Relaxed structures: Sc3Sn

In Sc3Sn, a fraction x of the Sc atoms was replaced by Zr. Every composition used one cell of 8 atoms with 6 of these sites, and the atoms and the lattice relaxed.

Sc3Sn (Pm-3m), relaxed in rMS-RPBEl (VASP):
{"group": "Pm-3m", "cell": {"a": 4.542}, "sites": [["Sc", "3c", 0, 0.5, 0.5], ["Sn", "1a", 0, 0, 0]]}

Sc3Sn (Pm-3m), relaxed in BLYP (SIESTA):
{"group": "Pm-3m", "cell": {"a": 4.558}, "sites": [["Sc", "3c", 0, 0.5, 0.5], ["Sn", "1a", 0, 0, 0]]}

ZrSc2Sn (P4/mmm), relaxed in r2SCAN (VASP):
{"group": "P4/mmm", "cell": {"a": 4.513, "c": 4.418}, "sites": [["Sc", "2e", 0, 0.5, 0.5], ["Sn", "1a", 0, 0, 0], ["Zr", "1c", 0.5, 0.5, 0]]}

ZrSc2Sn (P4/mmm), relaxed in PBEsol (VASP):
{"group": "P4/mmm", "cell": {"a": 4.445, "c": 4.372}, "sites": [["Sc", "2e", 0, 0.5, 0.5], ["Sn", "1a", 0, 0, 0], ["Zr", "1c", 0.5, 0.5, 0]]}

ZrSc2Sn (P4/mmm), relaxed in rMS-RPBEl (VASP):
{"group": "P4/mmm", "cell": {"a": 4.521, "c": 4.443}, "sites": [["Sc", "2e", 0, 0.5, 0.5], ["Sn", "1a", 0, 0, 0], ["Zr", "1c", 0.5, 0.5, 0]]}

Zr3Sc3Sn2 (Fmmm), relaxed in PBEsol (VASP):
{"group": "Fmmm", "cell": {"a": 8.733, "b": 8.779, "c": 8.983}, "sites": [["Sc", "4a", 0, 0, 0], ["Sc", "8c", 0, 0.25, 0.25], ["Sn", "8d", 0.25, 0, 0.25], ["Zr", "4b", 0, 0, 0.5], ["Zr", "8e", 0.25, 0.25, 0]]}

Zr3Sc3Sn2 (Fmmm), relaxed in rMS-RPBEl (VASP):
{"group": "Fmmm", "cell": {"a": 8.867, "b": 8.907, "c": 9.123}, "sites": [["Sc", "4a", 0, 0, 0], ["Sc", "8c", 0, 0.25, 0.25], ["Sn", "8d", 0.25, 0, 0.25], ["Zr", "4b", 0, 0, 0.5], ["Zr", "8e", 0.25, 0.25, 0]]}

Zr3Sc3Sn2 (Fmmm), relaxed in SCAN (VASP):
{"group": "Fmmm", "cell": {"a": 8.831, "b": 8.858, "c": 9.067}, "sites": [["Sc", "4a", 0, 0, 0], ["Sc", "8c", 0, 0.25, 0.25], ["Sn", "8d", 0.25, 0, 0.25], ["Zr", "4b", 0, 0, 0.5], ["Zr", "8e", 0.25, 0.25, 0]]}

Zr3Sc3Sn2 (Fmmm), relaxed in BLYP (SIESTA):
{"group": "Fmmm", "cell": {"a": 8.94, "b": 9.024, "c": 9.27}, "sites": [["Sc", "4a", 0, 0, 0], ["Sc", "8c", 0, 0.25, 0.25], ["Sn", "8d", 0.25, 0, 0.25], ["Zr", "4b", 0, 0, 0.5], ["Zr", "8e", 0.25, 0.25, 0]]}

Zr5ScSn2 (I4/mmm), relaxed in PBEsol (VASP):
{"group": "I4/mmm", "cell": {"a": 6.197, "c": 8.946}, "sites": [["Sc", "2b", 0, 0, 0.5], ["Sn", "4c", 0, 0.5, 0], ["Zr", "2a", 0, 0, 0], ["Zr", "8f", 0.25, 0.25, 0.25]]}

Zr5ScSn2 (I4/mmm), relaxed in rMS-RPBEl (VASP):
{"group": "I4/mmm", "cell": {"a": 6.282, "c": 9.025}, "sites": [["Sc", "2b", 0, 0, 0.5], ["Sn", "4c", 0, 0.5, 0], ["Zr", "2a", 0, 0, 0], ["Zr", "8f", 0.25, 0.25, 0.25]]}

Zr3Sn (Pm-3m), relaxed in r2SCAN (VASP):
{"group": "Pm-3m", "cell": {"a": 4.468}, "sites": [["Sn", "1a", 0, 0, 0], ["Zr", "3c", 0, 0.5, 0.5]]}

Zr3Sn (Pm-3m), relaxed in PBEsol (VASP):
{"group": "Pm-3m", "cell": {"a": 4.416}, "sites": [["Sn", "1a", 0, 0, 0], ["Zr", "3c", 0, 0.5, 0.5]]}

Zr3Sn (Pm-3m), relaxed in rMS-RPBEl (VASP):
{"group": "Pm-3m", "cell": {"a": 4.464}, "sites": [["Sn", "1a", 0, 0, 0], ["Zr", "3c", 0, 0.5, 0.5]]}

Zr3Sn (Pm-3m), relaxed in BLYP (SIESTA):
{"group": "Pm-3m", "cell": {"a": 4.543}, "sites": [["Sn", "1a", 0, 0, 0], ["Zr", "3c", 0, 0.5, 0.5]]}
